Orthorhombic Ti2NbVO8 from first principles

The starting structure is that of TiO2 (P4_2/mnm), with 1/4 of the Ti replaced by V and 1/4 of the Ti replaced by Nb in one ordered arrangement.

How was it computed?
We optimised the atoms and lattice with plane-wave r2SCAN in our DFT code, keeping the symmetry. We then ran the hybrid HSE06 (our DFT code) on the result.

Computing times, on virtual CPUs of a shared AMD EPYC server
Method | k-points | One run
r2SCAN (our DFT code) | 7×7×7 | 75 s on 2 CPUs
r2SCAN (VASP) | 7×7×7 | not given
MS-B86bl (VASP) | 7×7×7 | not given
r2SCAN (our DFT code, second run) | 7×7×7 | 1.9 min on 1 CPU
HSE06 (our DFT code) | 7×7×7 | 69 s on 12 CPUs
PBEsol+DMFT (w2dynamics) | 8×8×8 | not given
One run is the wall time to compute the 12-atom cell from scratch, at fixed geometry with those k-points, plus any analysis of its bands, orbitals and charges, which differs between methods. DMFT's k-points and times are for primitive cells, which can have fewer atoms, and one run covers its bands and all the iterations of its loop.

Bulk Ti2NbVO8 was computed with parallel spins. At its relaxed geometry under PBEsol, the lower of two antiparallel starts ends about 55 meV per magnetic atom higher, and no other order was tried. That test may not hold for r2SCAN, which finds much larger moments.

Where are the atoms?
data_Ti2NbVO8
_symmetry_space_group_name_H-M 'Imm2'
_symmetry_Int_Tables_number 44
_cell_length_a 6.511
_cell_length_b 6.582
_cell_length_c 6.018
_cell_angle_alpha 90
_cell_angle_beta 90
_cell_angle_gamma 90
loop_
_atom_site_label
_atom_site_fract_x
_atom_site_fract_y
_atom_site_fract_z
O1 0 0.3009 0.2518
O2 0.1995 0 0.5125
O3 0 0.3048 0.7562
O4 0.1975 0 0.9989
Ti1 0.5 0 0.4858
Ti2 0 0 0.7416
V1 0 0 0.2496
Nb1 0 0.5 0.4842

What does the calculation predict?
Property | Method and value
Band gap (eV) | r2SCAN gives 0.34, HSE06 gives 2.00
Formation energy (eV/atom) | r2SCAN gives −3.056
Spin moment per atom (μB) | r2SCAN gives 0.17, HSE06 gives 0.17
Volume per atom (Å³) | r2SCAN gives 10.75

In r2SCAN the valence edge is mainly V d and O p; the conduction edge is mainly V d and Ti d. In VASP, r2SCAN gives a band gap of 0.00 eV. Dynamical mean-field theory (PBEsol+DMFT in w2dynamics; U = 5.8 eV and J = 0.64 eV on V d; a static U of 8 eV on O p) describes the paramagnet at 600 K. Such results depend on U and J, and a gap is typically 0.6 eV off. The paramagnet is an insulator, whose states are 81% V d just below the gap and 29% just above. It has a gap of about 0.9 eV and unscreened d moments of up to 1.9 μB.

What is known of its stability?
At 0 K, PBEsol in our DFT code finds no imaginary vibration at the zone centre, though the machine-learned potential CHGNet 0.3.0 finds it unstable, with imaginary vibration at the zone centre (down to 84i cm⁻¹).